Crystal record: Nb2MoWS4Se4 (Pm)

Nb2MoWS4Se4 was modelled from NbWS2Se2 (Pm; itself made from WS2 by substitution) by replacing 50% of the W by Mo in an ordered pattern.

Our DFT code relaxed the cell in r2SCAN+D3(BJ), with our DFT code's soft PAW datasets, plane waves to 500 eV, Gaussian smearing of 0.1 eV. That geometry also served for LDA (GPAW). A copy was also relaxed with rVV10 (our DFT code).

Computing times, on virtual CPUs of a shared Intel Xeon (Granite Rapids) server
Method | k-points | One run
r2SCAN+D3(BJ) (our DFT code) | 6×10×3 | 3.2 min on 4 CPUs
r2SCAN+D3(BJ) (VASP) | 6×10×3 | not given
rVV10 (our DFT code) | 6×10×3 | 3.9 min on 2 CPUs
LDA (GPAW) | 6×10×3 | not given
SCAN (VASP) | 6×10×3 | not given
One run is the wall time to compute the 12-atom cell from scratch, at fixed geometry with those k-points, plus any analysis of its bands, orbitals and charges, which differs between methods.

The formation energy's elemental references include the S8 molecule. The density of states is a broadened average over interpolated bands, and can be 20% or more from the value at the Fermi level itself.

Property | Method and value
Formation energy (eV/atom) | r2SCAN+D3(BJ) gives −0.980, rVV10 gives −0.843
Volume per atom (Å³) | r2SCAN+D3(BJ) gives 20.01, rVV10 gives 20.77
Density of states within 0.4 eV of E_F (states/eV per atom) | r2SCAN+D3(BJ) gives 0.45, rVV10 gives 0.53, LDA gives 0.51

It has no band gap in r2SCAN+D3(BJ). The tight-binding model GFN1-xTB disagrees on the volume per atom, giving 17.47 Å³.

Its r2SCAN+D3(BJ) energy of mixing from NbWS2Se2 and NbMoS2Se2 in the Pm structure is +4 meV/atom.

The crystal is monoclinic (Pm). Its primitive cell in extended XYZ format, in Å:
12
Lattice="5.7549 0 -0.0224 0 3.3247 0 -0.0524 0 12.5498" pbc="T T T"
S 1.87 0 7.85
S 0.89 1.662 1.569
S 1.888 0 10.874
S 4.81 1.662 7.855
Se 0.902 1.662 4.858
Se 3.806 0 1.464
Se 4.824 1.662 11.052
Se 3.819 0 4.73
Nb 1.791 0 3.105
Nb 3.825 0 9.35
Mo 0.958 1.662 9.366
W 4.831 1.662 3.092